Relaxed structures: Ge3Si3N8

In Ge3Si3N8, one Ge atom in 6 (site 2 of 3) was replaced by Al or Sb. All runs used one cell of 28 atoms, in which the atoms and the lattice relaxed.

Al substituting for Ge (site 2 of 3) in Ge3Si3N8 (Pm), 1 in 6, spin-polarized, relaxed in PBEsol (VASP):
28
Lattice="0 -5.9727 0 7.8671 0 -0.038 3.9005 2.9863 6.7868" pbc="T T T"
N 5.374 -2.986 0.252
N 5.374 -0.001 0.252
Si 5.357 -4.48 1.204
Si 5.346 -1.493 1.193
Al 2.253 -4.48 1.611
Ge 2.211 -1.493 1.612
N 1.323 -2.983 2.084
N 1.323 -0.003 2.084
N 6.797 -4.48 2.212
N 6.759 -1.493 2.235
N 3.993 -4.48 2.268
N 3.959 -1.493 2.264
Si 7.611 -2.983 2.69
Si 7.611 -0.003 2.69
Si 4.158 -1.493 3.995
Si 4.164 1.493 3.979
N 7.843 -2.997 4.428
N 7.843 0.01 4.428
N 4.933 -2.985 4.458
N 4.933 -0.001 4.458
N 10.452 -1.493 4.701
N 10.46 1.493 4.701
Ge 9.53 -2.989 5.187
Ge 9.53 0.003 5.187
Ge 6.401 -2.974 5.577
Ge 6.401 -0.012 5.577
N 6.404 -1.493 6.578
N 6.405 1.493 6.58

Sb substituting for Ge (site 2 of 3) in Ge3Si3N8 (Pm), 1 in 6, spin-polarized, relaxed in PBEsol (VASP):
28
Lattice="0 -6.0569 0 8.0149 0 -0.0498 3.964 3.0284 6.7149" pbc="T T T"
N 5.487 -3.02 0.245
N 5.487 -0.009 0.245
Si 5.523 -4.543 1.163
Si 5.357 -1.514 1.185
Ge 2.244 -1.514 1.526
Sb 2.271 -4.543 1.79
N 1.099 -2.877 1.783
N 1.099 -0.152 1.783
N 6.954 -4.543 2.172
N 4.28 -4.543 2.335
N 3.957 -1.514 2.27
N 6.725 -1.514 2.291
Si 7.655 -2.987 2.645
Si 7.655 -0.041 2.645
Si 4.23 -1.514 4.007
Si 4.315 1.514 4.048
N 8.027 -3.027 4.336
N 8.027 -0.001 4.336
N 5.015 -3.008 4.538
N 5.015 -0.021 4.538
N 10.628 -1.514 4.636
N 10.654 1.514 4.584
Ge 9.704 -3.031 5.112
Ge 9.704 0.003 5.112
Ge 6.601 -3.014 5.497
Ge 6.601 -0.015 5.497
N 6.69 -1.514 6.515
N 6.699 1.514 6.476
